Orthorhombic BaZn2SiGe from first principles

This crystal was derived from BaZn2AlGe (Imm2) by replacing Al by Si.

r2SCAN: meta-GGA DFT (our DFT code), gave the structure
PBEsol: plane-wave DFT (our DFT code), relaxed for itself

Computing times, on virtual CPUs of a shared AMD EPYC server
Method | k-points | One run
r2SCAN (our DFT code) | 10×10×10 | 2.2 min on 1 CPU
PBEsol (our DFT code) | 10×10×10 | 74 s on 1 CPU
MS2 (VASP) | 10×10×10 | not given
mBEEF (VASP) | 10×10×10 | not given
HSE06 (our DFT code) | 8×8×8 | 69 s on 6 CPUs
One run is the wall time to compute the 5-atom cell from scratch, at fixed geometry with those k-points, plus any analysis of its bands, orbitals and charges, which differs between methods.

The plasma energy is the unscreened one, from the bands' slopes on the Fermi surface, which was sampled on a fine grid of its own, and not on the k-mesh. It is not the plasmon's energy, which is shifted by transitions between bands. Among metals that have been measured, Drude fits to optical data mostly come within 10% of such values for simple and noble metals. They are up to about 40% lower for transition metals and their compounds, and lower still for strongly correlated ones. The mean over directions is a root mean square. The resistivity is only the part that phonons cause in a perfect, ordered crystal, by the Boltzmann equation with harmonic phonons and no thermal expansion. In tests, half of 74 compounds measured 1.1 to 2 times r2SCAN's value, or 1.2 to 2.1 times PBEsol's, in part from their defects. A quarter measured more, carbides often several times as much, and a few about a third less than was computed. The mean over directions is the inverse of the mean conductivity, and is near a polycrystal's value.

Formation energy (eV/atom): r2SCAN gives −0.288, PBEsol gives −0.306
Volume per atom (Å³): r2SCAN gives 21.25, PBEsol gives 20.49
Resistivity from phonons at 300 K (mean over directions), in μΩ cm: r2SCAN gives 40.9, PBEsol gives 35.8
Drude plasma energy (mean over directions), in eV: r2SCAN gives 3.75, PBEsol gives 3.77

It has no band gap in r2SCAN. It has none in HSE06 either.

At 0 K, r2SCAN finds no imaginary vibration in a supercell of 135 atoms.

The crystal is orthorhombic (Imm2). Its primitive cell in extended XYZ format, in Å:
5
Lattice="-4.5287 0 0 0 4.4567 0 2.2644 -2.2283 -5.2635" pbc="T T T"
Si -2.264 0 -2.635
Zn -2.264 2.228 -1.352
Zn 0 2.228 -2.578
Ge 0 0 -3.98
Ba -2.264 2.228 -5.248